Relaxed structures: MgZn4STe4

A uniaxial stress strained MgZn4STe4 along [110]. Positive strain is tensile. Indices refer to the conventional cell of the ordered crystal (I-4m2). The atoms and the rest of the lattice relaxed, so that the only stress is the imposed one.

MgZn4STe4 (I-4m2), relaxed in HSE06 (VASP):
{"group": "I-4m2", "cell": {"a": 4.284, "c": 30.334}, "sites": [["Mg", "2b", 0, 0, 0.5], ["S", "2c", 0, 0.5, 0.25], ["Te", "4f", 0, 0.5, 0.0573], ["Te", "4f", 0, 0.5, 0.6598], ["Zn", "4e", 0, 0, 0.1087], ["Zn", "4e", 0, 0, 0.2892]]}

MgZn4STe4 (I-4m2), relaxed in r2SCAN (VASP):
{"group": "I-4m2", "cell": {"a": 4.272, "c": 30.142}, "sites": [["Mg", "2b", 0, 0, 0.5], ["S", "2c", 0, 0.5, 0.25], ["Te", "4f", 0, 0.5, 0.0578], ["Te", "4f", 0, 0.5, 0.6603], ["Zn", "4e", 0, 0, 0.1093], ["Zn", "4e", 0, 0, 0.2888]]}

MgZn4STe4 (I-4m2), +1.5% uniaxial strain along [110], relaxed in HSE06 (VASP):
{"group": "F222", "cell": {"a": 6.026, "b": 6.15, "c": 30.172}, "sites": [["Mg", "4b", 0, 0, 0.5], ["S", "4d", 0.25, 0.25, 0.75], ["Te", "8h", 0.25, 0.25, 0.1599], ["Te", "8h", 0.25, 0.25, 0.5574], ["Zn", "8g", 0, 0, 0.1088], ["Zn", "8g", 0, 0, 0.2892]]}

MgZn4STe4 (I-4m2), +1.5% uniaxial strain along [110], relaxed in PBEsol (VASP):
{"group": "F222", "cell": {"a": 5.962, "b": 6.086, "c": 29.883}, "sites": [["Mg", "4b", 0, 0, 0.5], ["S", "4d", 0.25, 0.25, 0.75], ["Te", "8h", 0.25, 0.25, 0.1605], ["Te", "8h", 0.25, 0.25, 0.5585], ["Zn", "8g", 0, 0, 0.1097], ["Zn", "8g", 0, 0, 0.2886]]}

MgZn4STe4 (I-4m2), +1.5% uniaxial strain along [110], relaxed in r2SCAN (VASP):
{"group": "F222", "cell": {"a": 6.007, "b": 6.132, "c": 29.99}, "sites": [["Mg", "4b", 0, 0, 0.5], ["S", "4d", 0.25, 0.25, 0.75], ["Te", "8h", 0.25, 0.25, 0.1604], ["Te", "8h", 0.25, 0.25, 0.5579], ["Zn", "8g", 0, 0, 0.1094], ["Zn", "8g", 0, 0, 0.2888]]}

MgZn4STe4 (I-4m2), +3% uniaxial strain along [110], relaxed in HSE06 (VASP):
{"group": "F222", "cell": {"a": 5.994, "b": 6.241, "c": 30.022}, "sites": [["Mg", "4b", 0, 0, 0.5], ["S", "4d", 0.25, 0.25, 0.75], ["Te", "8h", 0.25, 0.25, 0.16], ["Te", "8h", 0.25, 0.25, 0.5574], ["Zn", "8g", 0, 0, 0.1089], ["Zn", "8g", 0, 0, 0.2891]]}

MgZn4STe4 (I-4m2), +3% uniaxial strain along [110], relaxed in PBEsol (VASP):
{"group": "F222", "cell": {"a": 5.929, "b": 6.176, "c": 29.725}, "sites": [["Mg", "4b", 0, 0, 0.5], ["S", "4d", 0.25, 0.25, 0.75], ["Te", "8h", 0.25, 0.25, 0.1606], ["Te", "8h", 0.25, 0.25, 0.5585], ["Zn", "8g", 0, 0, 0.1097], ["Zn", "8g", 0, 0, 0.2885]]}

MgZn4STe4 (I-4m2), +3% uniaxial strain along [110], relaxed in r2SCAN (VASP):
{"group": "F222", "cell": {"a": 5.974, "b": 6.223, "c": 29.846}, "sites": [["Mg", "4b", 0, 0, 0.5], ["S", "4d", 0.25, 0.25, 0.75], ["Te", "8h", 0.25, 0.25, 0.1604], ["Te", "8h", 0.25, 0.25, 0.5579], ["Zn", "8g", 0, 0, 0.1094], ["Zn", "8g", 0, 0, 0.2887]]}

MgZn4STe4 (I-4m2), +4.5% uniaxial strain along [110], relaxed in HSE06 (VASP):
{"group": "F222", "cell": {"a": 5.965, "b": 6.332, "c": 29.86}, "sites": [["Mg", "4b", 0, 0, 0.5], ["S", "4d", 0.25, 0.25, 0.75], ["Te", "8h", 0.25, 0.25, 0.1601], ["Te", "8h", 0.25, 0.25, 0.5574], ["Zn", "8g", 0, 0, 0.1089], ["Zn", "8g", 0, 0, 0.289]]}

MgZn4STe4 (I-4m2), +4.5% uniaxial strain along [110], relaxed in PBEsol (VASP):
{"group": "F222", "cell": {"a": 5.897, "b": 6.266, "c": 29.574}, "sites": [["Mg", "4b", 0, 0, 0.5], ["S", "4d", 0.25, 0.25, 0.75], ["Te", "8h", 0.25, 0.25, 0.1607], ["Te", "8h", 0.25, 0.25, 0.5585], ["Zn", "8g", 0, 0, 0.1098], ["Zn", "8g", 0, 0, 0.2885]]}

MgZn4STe4 (I-4m2), +4.5% uniaxial strain along [110], relaxed in r2SCAN (VASP):
{"group": "F222", "cell": {"a": 5.941, "b": 6.314, "c": 29.71}, "sites": [["Mg", "4b", 0, 0, 0.5], ["S", "4d", 0.25, 0.25, 0.75], ["Te", "8h", 0.25, 0.25, 0.1605], ["Te", "8h", 0.25, 0.25, 0.5579], ["Zn", "8g", 0, 0, 0.1094], ["Zn", "8g", 0, 0, 0.2887]]}

MgZn4STe4 (I-4m2), +4.5% uniaxial strain along [110], other dimensions held, relaxed in HSE06 (VASP):
{"group": "F222", "cell": {"a": 6.059, "b": 6.332, "c": 30.336}, "sites": [["Mg", "4b", 0, 0, 0.5], ["S", "4d", 0.25, 0.25, 0.75], ["Te", "8h", 0.25, 0.25, 0.1599], ["Te", "8h", 0.25, 0.25, 0.5574], ["Zn", "8g", 0, 0, 0.1088], ["Zn", "8g", 0, 0, 0.2893]]}

MgZn4STe4 (I-4m2), +4.5% uniaxial strain along [110], other dimensions held, relaxed in PBEsol (VASP):
{"group": "F222", "cell": {"a": 5.996, "b": 6.266, "c": 30.048}, "sites": [["Mg", "4b", 0, 0, 0.5], ["S", "4d", 0.25, 0.25, 0.75], ["Te", "8h", 0.25, 0.25, 0.1606], ["Te", "8h", 0.25, 0.25, 0.5586], ["Zn", "8g", 0, 0, 0.1097], ["Zn", "8g", 0, 0, 0.2888]]}

MgZn4STe4 (I-4m2), +4.5% uniaxial strain along [110], other dimensions held, relaxed in r2SCAN (VASP):
{"group": "F222", "cell": {"a": 6.042, "b": 6.314, "c": 30.143}, "sites": [["Mg", "4b", 0, 0, 0.5], ["S", "4d", 0.25, 0.25, 0.75], ["Te", "8h", 0.25, 0.25, 0.1604], ["Te", "8h", 0.25, 0.25, 0.5579], ["Zn", "8g", 0, 0, 0.1093], ["Zn", "8g", 0, 0, 0.2889]]}
